Relaxed structures: K2CdN12

One point defect at a time was put into K2CdN12: K vacancy; O interstitial. The perfect cell has 45 atoms. Its lattice was held, and the atoms relaxed.

A neutral K vacancy in K2CdN12 (C2/m), 45-atom cell, spin-polarized, relaxed in PBEsol:
44
Lattice="-0.8925 0 8.9052 -7.5738 -5.6358 0.1936 7.5738 -5.6358 -0.1936" pbc="T T T"
N 1.452 -9.357 0.053
N 1.452 -5.672 0.053
N 1.522 -1.879 0.192
N 2.481 -5.634 0.678
N -5.093 -3.759 0.872
N -5.01 -7.514 0.975
N 3.478 -5.589 1.257
N -3.99 -7.514 1.53
N -4.096 -3.804 1.45
N -0.207 -11.092 2.226
N -0.406 -7.514 2.186
N -0.207 -3.937 2.226
K -2.477 -9.516 2.802
K -2.477 -5.513 2.802
N 0.395 -7.514 3.069
N 0.584 -3.821 3.104
N -6.99 -5.572 3.297
N 1.138 -7.514 3.97
N 1.322 -3.721 4.005
N -6.252 -5.672 4.199
N -2.176 -7.514 4.861
N 5.226 -5.267 5.025
N -2.348 -4.126 5.218
N -1.398 -7.514 5.729
N 6.119 -5.456 5.744
N -1.455 -3.937 5.937
K 1.63 -9.379 6.076
K 1.63 -5.65 6.076
K 1.516 -1.879 6.111
N -0.563 -7.514 6.583
N -0.514 -3.739 6.653
N -8.087 -5.654 6.847
N 3.189 -7.514 7.484
N 3.097 -3.739 7.452
N -4.477 -5.654 7.646
N 4.147 -3.754 7.949
N -3.427 -5.639 8.142
N -3.331 -1.879 8.168
N -2.355 -9.402 8.673
N -2.355 -5.627 8.673
N -2.252 -1.879 8.68
Cd -0.899 -7.514 8.847
Cd -0.838 -3.759 8.903
Cd -8.412 -5.634 9.096

A neutral O interstitial in K2CdN12 (C2/m), 45-atom cell, spin-polarized, relaxed in PBEsol:
46
Lattice="-0.8925 0 8.9052 -7.5738 -5.6358 0.1936 7.5738 -5.6358 -0.1936" pbc="T T T"
N 1.505 -1.683 -0.006
N 1.355 -9.328 0.078
N 1.371 -5.794 0.329
N 2.424 -9.377 0.628
N 2.469 -5.82 0.803
N -5.101 -7.337 0.891
N 3.535 -5.81 1.259
N -4.116 -3.822 1.334
N -4.148 -7.373 1.557
N 7.083 -5.475 2.035
N 0.068 -3.378 2.18
N -0.697 -7.062 2.674
K 4.776 -3.79 2.665
K -2.391 -2.062 2.832
N 0.924 -3.549 2.984
N -0.128 -6.275 3.196
N -7.251 -5.655 3.27
K -3.722 -5.444 3.61
N 1.733 -3.703 3.816
O 1.835 -8.002 3.991
N 2.95 -8.554 4.068
N -6.484 -5.825 4.136
N 5.122 -5.66 4.771
N -1.709 -4.087 4.871
N -2.546 -7.624 4.985
K 1.93 -5.797 5.648
N 5.933 -5.649 5.612
N -1.601 -7.536 5.664
N -1.016 -4.014 5.802
K 1.512 -1.916 6.143
K 1.378 -9.477 6.175
N -0.613 -7.443 6.326
N 6.793 -5.643 6.437
N -0.254 -3.939 6.721
N 3.101 -7.596 7.449
N -4.373 -5.637 7.514
N 3.083 -3.794 7.476
N 4.12 -3.69 7.986
N -3.352 -5.654 8.067
N -3.442 -1.96 8.174
Cd -0.864 -7.497 8.581
N -2.304 -5.665 8.644
N -2.39 -9.252 8.731
Cd 6.557 -5.618 8.7
N -2.387 -1.953 8.745
Cd -0.838 -3.76 8.877
